Relaxed structures: Ti4AsN2S

In Ti4AsN2S, every As atom was replaced by P or Sb. Each began in the structure of Ti4AsN2S, and the atoms and the lattice relaxed within its symmetry.

Ti4AsN2S (P-6m2), relaxed in PBEsol (our DFT code):
{"group": "P-6m2", "cell": {"a": 3.147, "c": 11.316}, "sites": [["As", "1e", "2/3", "1/3", 0], ["N", "2h", "1/3", "2/3", 0.2566], ["S", "1b", 0, 0, 0.5], ["Ti", "2g", 0, 0, 0.1636], ["Ti", "2i", "2/3", "1/3", 0.3511]]}

Ti4AsN2S (P-6m2), relaxed in optB88-vdW (VASP):
{"group": "P-6m2", "cell": {"a": 3.196, "c": 11.401}, "sites": [["As", "1e", "2/3", "1/3", 0], ["N", "2h", "1/3", "2/3", 0.2566], ["S", "1b", 0, 0, 0.5], ["Ti", "2g", 0, 0, 0.1636], ["Ti", "2i", "2/3", "1/3", 0.3503]]}

Ti4AsN2S (P-6m2), relaxed in BEEF-vdW (VASP):
{"group": "P-6m2", "cell": {"a": 3.199, "c": 11.423}, "sites": [["As", "1e", "2/3", "1/3", 0], ["N", "2h", "1/3", "2/3", 0.2568], ["S", "1b", 0, 0, 0.5], ["Ti", "2g", 0, 0, 0.1635], ["Ti", "2i", "2/3", "1/3", 0.3504]]}

Ti4AsN2S (P-6m2), relaxed in SCAN (VASP):
{"group": "P-6m2", "cell": {"a": 3.182, "c": 11.351}, "sites": [["As", "1e", "2/3", "1/3", 0], ["N", "2h", "1/3", "2/3", 0.2566], ["S", "1b", 0, 0, 0.5], ["Ti", "2g", 0, 0, 0.1624], ["Ti", "2i", "2/3", "1/3", 0.3503]]}

Ti4AsN2S (P-6m2), relaxed in HSE06 (our DFT code):
{"group": "P-6m2", "cell": {"a": 3.167, "c": 11.277}, "sites": [["As", "1e", "2/3", "1/3", 0], ["N", "2h", "1/3", "2/3", 0.2561], ["S", "1b", 0, 0, 0.5], ["Ti", "2g", 0, 0, 0.1635], ["Ti", "2i", "2/3", "1/3", 0.3494]]}

Ti4AsN2S (P-6m2), relaxed in HSE12s (our DFT code):
{"group": "P-6m2", "cell": {"a": 3.159, "c": 11.253}, "sites": [["As", "1e", "2/3", "1/3", 0], ["N", "2h", "1/3", "2/3", 0.256], ["S", "1b", 0, 0, 0.5], ["Ti", "2g", 0, 0, 0.1635], ["Ti", "2i", "2/3", "1/3", 0.3494]]}

Ti4AsN2S (P-6m2), relaxed in LDA (CP2K):
{"group": "P-6m2", "cell": {"a": 3.123, "c": 11.215}, "sites": [["As", "1e", "2/3", "1/3", 0], ["N", "2h", "1/3", "2/3", 0.2567], ["S", "1b", 0, 0, 0.5], ["Ti", "2g", 0, 0, 0.1635], ["Ti", "2i", "2/3", "1/3", 0.3515]]}

Ti4PN2S (P-6m2), relaxed in PBEsol (our DFT code):
{"group": "P-6m2", "cell": {"a": 3.129, "c": 11.123}, "sites": [["N", "2h", "1/3", "2/3", 0.2517], ["P", "1e", "2/3", "1/3", 0], ["S", "1b", 0, 0, 0.5], ["Ti", "2g", 0, 0, 0.1539], ["Ti", "2i", "2/3", "1/3", 0.3482]]}

Ti4PN2S (P-6m2), relaxed in optB88-vdW (VASP):
{"group": "P-6m2", "cell": {"a": 3.179, "c": 11.191}, "sites": [["N", "2h", "1/3", "2/3", 0.2515], ["P", "1e", "2/3", "1/3", 0], ["S", "1b", 0, 0, 0.5], ["Ti", "2g", 0, 0, 0.1534], ["Ti", "2i", "2/3", "1/3", 0.3473]]}

Ti4PN2S (P-6m2), relaxed in BEEF-vdW (VASP):
{"group": "P-6m2", "cell": {"a": 3.18, "c": 11.198}, "sites": [["N", "2h", "1/3", "2/3", 0.2514], ["P", "1e", "2/3", "1/3", 0], ["S", "1b", 0, 0, 0.5], ["Ti", "2g", 0, 0, 0.1526], ["Ti", "2i", "2/3", "1/3", 0.3472]]}

Ti4PN2S (P-6m2), relaxed in SCAN (VASP):
{"group": "P-6m2", "cell": {"a": 3.171, "c": 11.137}, "sites": [["N", "2h", "1/3", "2/3", 0.2518], ["P", "1e", "2/3", "1/3", 0], ["S", "1b", 0, 0, 0.5], ["Ti", "2g", 0, 0, 0.1531], ["Ti", "2i", "2/3", "1/3", 0.3474]]}

Ti4PN2S (P-6m2), relaxed in HSE06 (our DFT code):
{"group": "P-6m2", "cell": {"a": 3.15, "c": 11.077}, "sites": [["N", "2h", "1/3", "2/3", 0.2512], ["P", "1e", "2/3", "1/3", 0], ["S", "1b", 0, 0, 0.5], ["Ti", "2g", 0, 0, 0.1535], ["Ti", "2i", "2/3", "1/3", 0.3465]]}

Ti4PN2S (P-6m2), relaxed in HSE12s (our DFT code):
{"group": "P-6m2", "cell": {"a": 3.142, "c": 11.053}, "sites": [["N", "2h", "1/3", "2/3", 0.2511], ["P", "1e", "2/3", "1/3", 0], ["S", "1b", 0, 0, 0.5], ["Ti", "2g", 0, 0, 0.1536], ["Ti", "2i", "2/3", "1/3", 0.3466]]}

Ti4PN2S (P-6m2), relaxed in LDA (CP2K):
{"group": "P-6m2", "cell": {"a": 3.108, "c": 11.016}, "sites": [["N", "2h", "1/3", "2/3", 0.2518], ["P", "1e", "2/3", "1/3", 0], ["S", "1b", 0, 0, 0.5], ["Ti", "2g", 0, 0, 0.1541], ["Ti", "2i", "2/3", "1/3", 0.3485]]}

Ti4SbN2S (P-6m2), relaxed in optB88-vdW (VASP):
{"group": "P-6m2", "cell": {"a": 3.235, "c": 11.88}, "sites": [["N", "2h", "1/3", "2/3", 0.2684], ["S", "1b", 0, 0, 0.5], ["Sb", "1e", "2/3", "1/3", 0], ["Ti", "2g", 0, 0, 0.1836], ["Ti", "2i", "2/3", "1/3", 0.3564]]}

Ti4SbN2S (P-6m2), relaxed in BEEF-vdW (VASP):
{"group": "P-6m2", "cell": {"a": 3.235, "c": 11.923}, "sites": [["N", "2h", "1/3", "2/3", 0.269], ["S", "1b", 0, 0, 0.5], ["Sb", "1e", "2/3", "1/3", 0], ["Ti", "2g", 0, 0, 0.1837], ["Ti", "2i", "2/3", "1/3", 0.3567]]}

Ti4SbN2S (P-6m2), relaxed in SCAN (VASP):
{"group": "P-6m2", "cell": {"a": 3.22, "c": 11.813}, "sites": [["N", "2h", "1/3", "2/3", 0.268], ["S", "1b", 0, 0, 0.5], ["Sb", "1e", "2/3", "1/3", 0], ["Ti", "2g", 0, 0, 0.181], ["Ti", "2i", "2/3", "1/3", 0.3557]]}

Ti4SbN2S (P-6m2), relaxed in HSE06 (our DFT code):
{"group": "P-6m2", "cell": {"a": 3.21, "c": 11.708}, "sites": [["N", "2h", "1/3", "2/3", 0.2675], ["S", "1b", 0, 0, 0.5], ["Sb", "1e", "2/3", "1/3", 0], ["Ti", "2g", 0, 0, 0.1821], ["Ti", "2i", "2/3", "1/3", 0.3549]]}

Ti4SbN2S (P-6m2), relaxed in HSE12s (our DFT code):
{"group": "P-6m2", "cell": {"a": 3.2, "c": 11.705}, "sites": [["N", "2h", "1/3", "2/3", 0.2678], ["S", "1b", 0, 0, 0.5], ["Sb", "1e", "2/3", "1/3", 0], ["Ti", "2g", 0, 0, 0.1827], ["Ti", "2i", "2/3", "1/3", 0.3551]]}

Ti4SbN2S (P-6m2), relaxed in LDA (CP2K):
{"group": "P-6m2", "cell": {"a": 3.161, "c": 11.701}, "sites": [["N", "2h", "1/3", "2/3", 0.2687], ["S", "1b", 0, 0, 0.5], ["Sb", "1e", "2/3", "1/3", 0], ["Ti", "2g", 0, 0, 0.1837], ["Ti", "2i", "2/3", "1/3", 0.3579]]}

Ti4SbN2S (P-6m2), held on the lattice of Ti4AsN2S, relaxed in r2SCAN (our DFT code):
{"group": "P-6m2", "cell": {"a": 3.188, "c": 11.331}, "sites": [["N", "2h", "1/3", "2/3", 0.267], ["S", "1b", 0, 0, 0.5], ["Sb", "1e", "2/3", "1/3", 0], ["Ti", "2g", 0, 0, 0.1797], ["Ti", "2i", "2/3", "1/3", 0.3562]]}

Ti4SbN2S (P-6m2), held on the lattice of Ti4AsN2S, relaxed in PBEsol (our DFT code):
{"group": "P-6m2", "cell": {"a": 3.147, "c": 11.317}, "sites": [["N", "2h", "1/3", "2/3", 0.2671], ["S", "1b", 0, 0, 0.5], ["Sb", "1e", "2/3", "1/3", 0], ["Ti", "2g", 0, 0, 0.1801], ["Ti", "2i", "2/3", "1/3", 0.3576]]}

Ti4SbN2S (P-6m2), held on the lattice of Ti4AsN2S, relaxed in optB88-vdW (VASP):
{"group": "P-6m2", "cell": {"a": 3.196, "c": 11.4}, "sites": [["N", "2h", "1/3", "2/3", 0.267], ["S", "1b", 0, 0, 0.5], ["Sb", "1e", "2/3", "1/3", 0], ["Ti", "2g", 0, 0, 0.1802], ["Ti", "2i", "2/3", "1/3", 0.3565]]}

Ti4SbN2S (P-6m2), held on the lattice of Ti4AsN2S, relaxed in BEEF-vdW (VASP):
{"group": "P-6m2", "cell": {"a": 3.199, "c": 11.422}, "sites": [["N", "2h", "1/3", "2/3", 0.2674], ["S", "1b", 0, 0, 0.5], ["Sb", "1e", "2/3", "1/3", 0], ["Ti", "2g", 0, 0, 0.1802], ["Ti", "2i", "2/3", "1/3", 0.3568]]}

Ti4SbN2S (P-6m2), held on the lattice of Ti4AsN2S, relaxed in SCAN (VASP):
{"group": "P-6m2", "cell": {"a": 3.182, "c": 11.349}, "sites": [["N", "2h", "1/3", "2/3", 0.2667], ["S", "1b", 0, 0, 0.5], ["Sb", "1e", "2/3", "1/3", 0], ["Ti", "2g", 0, 0, 0.1785], ["Ti", "2i", "2/3", "1/3", 0.3559]]}

Ti4SbN2S (P-6m2), held on the lattice of Ti4AsN2S, relaxed in HSE06 (our DFT code):
{"group": "P-6m2", "cell": {"a": 3.166, "c": 11.278}, "sites": [["N", "2h", "1/3", "2/3", 0.2665], ["S", "1b", 0, 0, 0.5], ["Sb", "1e", "2/3", "1/3", 0], ["Ti", "2g", 0, 0, 0.18], ["Ti", "2i", "2/3", "1/3", 0.3557]]}

Ti4SbN2S (P-6m2), held on the lattice of Ti4AsN2S, relaxed in HSE12s (our DFT code):
{"group": "P-6m2", "cell": {"a": 3.159, "c": 11.253}, "sites": [["N", "2h", "1/3", "2/3", 0.2666], ["S", "1b", 0, 0, 0.5], ["Sb", "1e", "2/3", "1/3", 0], ["Ti", "2g", 0, 0, 0.1801], ["Ti", "2i", "2/3", "1/3", 0.3557]]}

Ti4SbN2S (P-6m2), held on the lattice of Ti4AsN2S, relaxed in LDA (CP2K):
{"group": "P-6m2", "cell": {"a": 3.123, "c": 11.215}, "sites": [["N", "2h", "1/3", "2/3", 0.2672], ["S", "1b", 0, 0, 0.5], ["Sb", "1e", "2/3", "1/3", 0], ["Ti", "2g", 0, 0, 0.1804], ["Ti", "2i", "2/3", "1/3", 0.3579]]}
